Relaxed structures: SiGe

In SiGe, every Ge atom was replaced by C or Sn. Each began in the structure of SiGe, and the atoms and the lattice relaxed within its symmetry.

SiGe (Pmm2), relaxed in PBE (VASP):
{"group": "Pmm2", "cell": {"a": 3.961, "b": 3.964, "c": 11.171}, "sites": [["Ge", "1a", 0, 0, 0.2486], ["Ge", "1b", 0, 0.5, 0.6296], ["Ge", "1d", 0.5, 0.5, 0.498], ["Ge", "1d", 0.5, 0.5, 0.9988], ["Si", "1a", 0, 0, 0.7543], ["Si", "1b", 0, 0.5, 0.1237], ["Si", "1c", 0.5, 0, 0.3737], ["Si", "1c", 0.5, 0, 0.8733]]}

SiGe (Pmm2), relaxed in PBEsol (GPAW):
{"group": "Pmm2", "cell": {"a": 3.932, "b": 3.937, "c": 11.082}, "sites": [["Ge", "1a", 0, 0, 0.2488], ["Ge", "1b", 0, 0.5, 0.6291], ["Ge", "1d", 0.5, 0.5, 0.4983], ["Ge", "1d", 0.5, 0.5, 0.9988], ["Si", "1a", 0, 0, 0.754], ["Si", "1b", 0, 0.5, 0.1238], ["Si", "1c", 0.5, 0, 0.374], ["Si", "1c", 0.5, 0, 0.8733]]}

SiC (Pmm2), relaxed in PBE (VASP):
{"group": "Pmm2", "cell": {"a": 2.993, "b": 3.109, "c": 9.233}, "sites": [["C", "1a", 0, 0, 0.2574], ["C", "1b", 0, 0.5, 0.5936], ["C", "1d", 0.5, 0.5, 0.0177], ["C", "1d", 0.5, 0.5, 0.4969], ["Si", "1a", 0, 0, 0.7123], ["Si", "1b", 0, 0.5, 0.1405], ["Si", "1c", 0.5, 0, 0.3774], ["Si", "1c", 0.5, 0, 0.9043]]}

SiSn (Pmm2), relaxed in PBE (VASP):
{"group": "Pmm2", "cell": {"a": 4.259, "b": 4.298, "c": 12.162}, "sites": [["Si", "1a", 0, 0, 0.7669], ["Si", "1b", 0, 0.5, 0.1197], ["Si", "1c", 0.5, 0, 0.3701], ["Si", "1c", 0.5, 0, 0.8692], ["Sn", "1a", 0, 0, 0.2438], ["Sn", "1b", 0, 0.5, 0.6431], ["Sn", "1d", 0.5, 0.5, 0.493], ["Sn", "1d", 0.5, 0.5, 0.9941]]}
